Relaxed structures: HfTa2C3

The amount of B in HfTa2C3 was varied, by putting it in place of one C atom (site 2 of 2) in cells of 30 and 12 atoms. In each cell the atoms and the lattice relaxed.

HfTa2C3 (Immm), relaxed in vdW-DF-C09 (SIESTA):
{"group": "Immm", "cell": {"a": 3.181, "b": 4.497, "c": 9.544}, "sites": [["C", "2d", 0, 0.5, 0], ["C", "4j", 0, 0.5, 0.3298], ["Hf", "2a", 0, 0, 0], ["Ta", "4i", 0, 0, 0.3348]]}

B substituting for C (site 2 of 2) in HfTa2C3 (Immm), 6.67% B, relaxed in r2SCAN (VASP):
30
Lattice="4.7995 2.264 -4.7978 4.7995 2.264 4.7978 6.3976 -4.5242 0" pbc="T T T"
Hf 4.814 2.263 -4.782
C 9.597 -2.261 -3.157
Ta 6.399 0.002 -3.217
Ta 9.596 0.004 -3.215
C 6.399 2.259 -3.165
Ta 8.002 -2.27 -1.585
Ta 11.193 -2.251 -1.585
C 4.8 0.011 -1.633
C 7.998 -0.008 -1.633
C 11.188 0.003 -1.63
Ta 8.006 2.265 -1.586
C 3.196 -2.257 0.003
C 6.397 -2.258 -0.001
C 9.597 -2.261 -0.009
Hf 3.201 0.003 0
Hf 6.399 0.002 0
Hf 9.597 0.001 0
Hf 12.783 0.004 0.016
C 6.4 2.261 -0.001
C 9.601 2.26 0.003
Ta 7.987 -2.258 1.577
C 4.803 -0.005 1.626
C 7.994 0.008 1.626
C 11.198 0.008 1.633
Ta 4.81 2.261 1.577
Ta 8.001 2.263 1.583
B 9.597 -2.261 3.16
Ta 6.399 0.002 3.217
Ta 9.591 0.002 3.212
C 6.409 2.264 3.168

B substituting for C (site 2 of 2) in HfTa2C3 (Immm), 6.67% B, relaxed in PBEsol (VASP):
30
Lattice="4.7721 2.2509 -4.7712 4.7721 2.2509 4.7712 6.3614 -4.4986 0" pbc="T T T"
Hf 4.789 2.249 -4.753
Ta 6.362 0.001 -3.198
Ta 9.542 0.003 -3.196
C 9.543 -2.248 -3.142
C 6.364 2.248 -3.146
Ta 7.956 -2.256 -1.578
Ta 11.13 -2.24 -1.578
C 4.772 0.01 -1.624
C 7.953 -0.007 -1.624
C 11.126 0.003 -1.621
Ta 7.959 2.24 -1.578
C 3.179 -2.245 0.002
C 6.36 -2.246 -0.002
C 9.543 -2.248 -0.006
Hf 3.182 0.003 0.001
Hf 6.362 0.001 0.002
Hf 9.543 0 0.001
Hf 12.708 0.004 0.018
C 6.364 2.249 -0.002
C 9.546 2.248 0.002
Ta 7.937 -2.245 1.565
C 4.775 -0.004 1.619
C 7.95 0.006 1.619
C 11.133 0.006 1.625
Ta 4.788 2.248 1.565
Ta 7.955 2.25 1.575
B 9.543 -2.248 3.142
C 6.371 2.251 3.15
Ta 6.362 0.001 3.197
Ta 9.537 0.014 3.193

B substituting for C (site 2 of 2) in HfTa2C3 (Immm), 6.67% B, relaxed in vdW-DF-C09 (SIESTA):
30
Lattice="4.7807 2.2549 -4.7801 4.7807 2.2549 4.7801 6.373 -4.5073 0" pbc="T T T"
Hf 4.796 2.254 -4.763
Ta 6.374 0.001 -3.203
Ta 9.559 0.003 -3.202
C 9.56 -2.253 -3.144
C 6.375 2.251 -3.149
Ta 7.97 -2.261 -1.581
Ta 11.15 -2.244 -1.581
C 4.781 0.009 -1.631
C 7.967 -0.007 -1.631
C 11.146 0.003 -1.628
Ta 7.974 2.247 -1.582
C 6.372 -2.251 -0.002
C 9.56 -2.253 -0.007
C 3.185 -2.25 0.002
Hf 3.188 0.002 0.001
Hf 6.374 0.001 0.002
Hf 9.56 0 0.001
Hf 12.732 0.003 0.017
C 6.375 2.253 -0.002
C 9.563 2.252 0.002
Ta 7.953 -2.25 1.57
C 4.784 -0.004 1.625
C 7.964 0.006 1.625
C 11.154 0.006 1.631
Ta 4.795 2.252 1.57
Ta 7.969 2.254 1.579
B 9.56 -2.253 3.147
Ta 6.374 0.001 3.202
Ta 9.555 0.01 3.198
C 6.382 2.254 3.152

B substituting for C (site 2 of 2) in HfTa2C3 (Immm), 16.7% B, relaxed in r2SCAN (VASP):
12
Lattice="3.2101 4.539 0 -3.2079 4.5374 0 -1.6051 -2.2695 4.8127" pbc="T T T"
Hf -3.194 4.541 0.016
Hf -0.013 4.535 0.016
Ta -1.614 2.265 1.582
C -1.603 4.538 1.638
C 1.606 4.539 1.641
Ta -1.593 6.811 1.582
Ta -0.006 0 3.22
C -3.208 2.268 3.174
B 0.001 2.269 3.168
Ta 0.007 4.539 3.22
C -1.605 0 4.808
C -1.603 4.538 4.811

B substituting for C (site 2 of 2) in HfTa2C3 (Immm), 16.7% B, relaxed in PBEsol (VASP):
12
Lattice="3.1921 4.5134 0 -3.1891 4.5112 0 -1.5961 -2.2567 4.7856" pbc="T T T"
Hf -3.174 4.516 0.021
Hf -0.014 4.507 0.021
Ta -1.607 2.249 1.567
C -1.594 4.512 1.631
C 1.597 4.513 1.631
Ta -1.581 6.775 1.567
C -3.19 2.255 3.157
B 0.001 2.256 3.15
Ta -3.195 4.496 3.202
Ta 0.007 4.527 3.202
C -1.595 -0.001 4.782
C -1.594 4.512 4.782

B substituting for C (site 2 of 2) in HfTa2C3 (Immm), 16.7% B, relaxed in vdW-DF-C09 (SIESTA):
12
Lattice="3.1976 4.5207 0 -3.1957 4.5194 0 -1.5988 -2.2604 4.7943" pbc="T T T"
Hf -3.182 4.524 0.019
Hf -0.013 4.516 0.019
Ta -1.609 2.253 1.572
C -1.597 4.52 1.637
C 1.599 4.52 1.637
Ta -1.585 6.786 1.572
C -3.196 2.259 3.159
B 0 2.26 3.155
Ta -3.201 4.508 3.208
Ta 0.006 4.532 3.208
C -1.598 0 4.79
C -1.597 4.52 4.791
